Relaxed structures: Fe6PtNi

Biaxial strain was applied to Fe6PtNi in the (001) plane. Positive strain is tensile. The atoms and the rest of the lattice relaxed, so that the only stress is the imposed one.

Fe6PtNi (P4/mmm), -2% biaxial strain in the (001) plane, spin-polarized, relaxed in PBEsol (VASP):
{"group": "P4/mmm", "cell": {"a": 3.819, "c": 6.453}, "sites": [["Fe", "1c", 0.5, 0.5, 0], ["Fe", "1d", 0.5, 0.5, 0.5], ["Fe", "4i", 0, 0.5, 0.264], ["Ni", "1b", 0, 0, 0.5], ["Pt", "1a", 0, 0, 0]]}

Fe6PtNi (P4/mmm), -1% biaxial strain in the (001) plane, spin-polarized, relaxed in PBEsol (VASP):
{"group": "P4/mmm", "cell": {"a": 3.858, "c": 6.33}, "sites": [["Fe", "1c", 0.5, 0.5, 0], ["Fe", "1d", 0.5, 0.5, 0.5], ["Fe", "4i", 0, 0.5, 0.2634], ["Ni", "1b", 0, 0, 0.5], ["Pt", "1a", 0, 0, 0]]}

Fe6PtNi (P4/mmm), +1% biaxial strain in the (001) plane, spin-polarized, relaxed in PBEsol (VASP):
{"group": "P4/mmm", "cell": {"a": 3.936, "c": 6.096}, "sites": [["Fe", "1c", 0.5, 0.5, 0], ["Fe", "1d", 0.5, 0.5, 0.5], ["Fe", "4i", 0, 0.5, 0.2625], ["Ni", "1b", 0, 0, 0.5], ["Pt", "1a", 0, 0, 0]]}

Fe6PtNi (P4/mmm), +2% biaxial strain in the (001) plane, spin-polarized, relaxed in PBEsol (VASP):
{"group": "P4/mmm", "cell": {"a": 3.975, "c": 5.986}, "sites": [["Fe", "1c", 0.5, 0.5, 0], ["Fe", "1d", 0.5, 0.5, 0.5], ["Fe", "4i", 0, 0.5, 0.2621], ["Ni", "1b", 0, 0, 0.5], ["Pt", "1a", 0, 0, 0]]}

Fe6PtNi (P4/mmm), +2% biaxial strain in the (001) plane, other dimensions held, spin-polarized, relaxed in PBEsol (VASP):
{"group": "P4/mmm", "cell": {"a": 3.975, "c": 6.214}, "sites": [["Fe", "1c", 0.5, 0.5, 0], ["Fe", "1d", 0.5, 0.5, 0.5], ["Fe", "4i", 0, 0.5, 0.2619], ["Ni", "1b", 0, 0, 0.5], ["Pt", "1a", 0, 0, 0]]}
